Relaxed structures: HgZn5S5Te

One point defect at a time was put into HgZn5S5Te: S vacancy (site 1 of 5); S vacancy (site 5 of 5). The perfect cell has 36 atoms. Its lattice was held, and the atoms relaxed.

A neutral S vacancy (site 1 of 5) in HgZn5S5Te (P3m1), 36-atom cell, relaxed in PBE (GPAW):
35
Lattice="-5.9304 -3.4239 0 -5.9304 3.4239 0 0 0 -19.9012" pbc="T T T"
Hg -7.919 0.296 -19.453
Hg -3.941 0.296 -19.453
Hg -5.93 -3.062 -19.408
S -5.93 -3.233 -16.886
S -7.906 0.146 -16.921
S -3.955 0.146 -16.921
Zn -9.897 -0.999 -16.178
Zn -1.963 -0.999 -16.178
Zn -5.93 -0.935 -16.074
S -9.901 -0.976 -13.837
S -1.96 -0.976 -13.837
S -5.93 -0.875 -13.697
Zn -7.926 -2.114 -13.184
Zn -3.935 -2.114 -13.184
Zn -5.93 1.474 -12.642
S -9.913 1.057 -10.815
S -1.947 1.057 -10.815
Zn -5.93 2.781 -10.442
Zn -8.332 -0.323 -9.898
Zn -3.528 -0.323 -9.898
S -5.93 3.186 -7.877
S -7.91 -0.195 -7.648
S -3.95 -0.195 -7.648
Zn -9.952 0.9 -6.955
Zn -1.909 0.9 -6.955
Zn -5.93 1.022 -6.954
S -9.897 0.934 -4.594
S -5.93 0.946 -4.595
S -1.964 0.934 -4.594
Zn -5.93 -1.35 -3.839
Zn -7.914 2.072 -3.83
Zn -3.946 2.072 -3.83
Te -9.91 -0.902 -1.182
Te -5.93 -0.896 -1.205
Te -1.95 -0.902 -1.182

A neutral S vacancy (site 5 of 5) in HgZn5S5Te (P3m1), 36-atom cell, spin-polarized, relaxed in PBE (GPAW):
35
Lattice="-5.9304 -3.4239 0 -5.9304 3.4239 0 0 0 -19.9012" pbc="T T T"
Hg -7.92 0.003 -19.688
Hg -0.014 0.004 -17.253
S -3.968 0.002 -17.223
S -7.922 0.002 -17.065
Zn -2.308 -1.259 -16.228
Zn -5.891 -0.814 -16.232
Zn -3.714 2.073 -16.231
S -5.938 -1.138 -13.907
S -1.992 -1.134 -13.907
S -3.969 2.281 -13.907
Zn -3.963 -2.279 -13.138
Zn -5.944 1.14 -13.138
Zn -1.992 1.149 -13.139
S -3.968 -2.283 -10.785
S -5.946 1.147 -10.785
S -1.986 1.145 -10.785
Zn -7.92 0.003 -10.019
Zn -3.967 0.003 -10.031
Zn -0.013 0.003 -10.013
S -7.92 0.003 -7.657
S -3.966 0.003 -7.672
S -0.013 0.003 -7.65
Zn -3.964 -2.272 -6.906
Zn -5.938 1.139 -6.906
Zn -1.997 1.143 -6.906
S -3.965 -2.26 -4.545
S -5.927 1.134 -4.545
S -2.007 1.135 -4.545
Zn -9.876 -1.12 -3.782
Zn -5.969 -1.129 -3.781
Zn -7.915 2.259 -3.781
Te -6.066 -1.583 -1.133
Te -10.22 -0.81 -1.134
Te -7.474 2.402 -1.132
Hg -3.967 0.003 -0.425
